Computed properties of NbRu3O8 (P2/m)

NbRu3O8 was modelled from NbIr3O8 (P2/m; itself made from IrO2 by substitution) by replacing Ir by Ru.

Method
Structure relaxed by r2SCAN in the program VASP. Relaxed separately: PBEsol (VASP) and the machine-learned potential MACE-MPA-0.

Computing times, on virtual CPUs of a shared server
Method | k-points | One run
r2SCAN (VASP) | 8×11×4 | not given
r2SCAN (GPAW) | 8×11×4 | 14 min on 8 CPUs
PBEsol (VASP) | 8×11×4 | not given
rSCAN (VASP) | 8×11×4 | not given
MACE-MPA-0 | n/a | under 1 s on 1 CPU
One run is the wall time to compute the 12-atom cell from scratch, at fixed geometry with those k-points, plus any analysis of its bands, orbitals and charges, which differs between methods.

The density of states is a broadened average over interpolated bands, and can be 20% or more from the value at the Fermi level itself.

Structure
The crystal is monoclinic, P2/m (No. 10), with a = 4.579 Å, b = 3.114 Å, c = 9.103 Å, β = 90.4°. Its sites are O 2m (0.312, 0, 0.097), 2n (0.815, 1/2, 0.145), 2m (0.303, 0, 0.598), 2n (0.199, 1/2, 0.344); Nb 1h (1/2, 1/2, 1/2); Ru 1e (1/2, 1/2, 0), 2m (0.007, 0, 0.237).

Properties
Property | r2SCAN | PBEsol | MACE-MPA-0
Formation energy (eV/atom) | −1.673 | −1.561 | −1.542
Volume per atom (Å³) | 10.82 | 10.66 | 11.35
Bulk modulus (GPa) | n/a | n/a | 214
Density of states within 0.4 eV of E_F (states/eV per atom) | 0.48 | 0.55 | n/a

It has no band gap in r2SCAN, and the states at the Fermi level are mainly Ru d.

Stability
At 0 K, MACE-MPA-0 finds it unstable, with imaginary vibration at the zone centre (down to 101i cm⁻¹).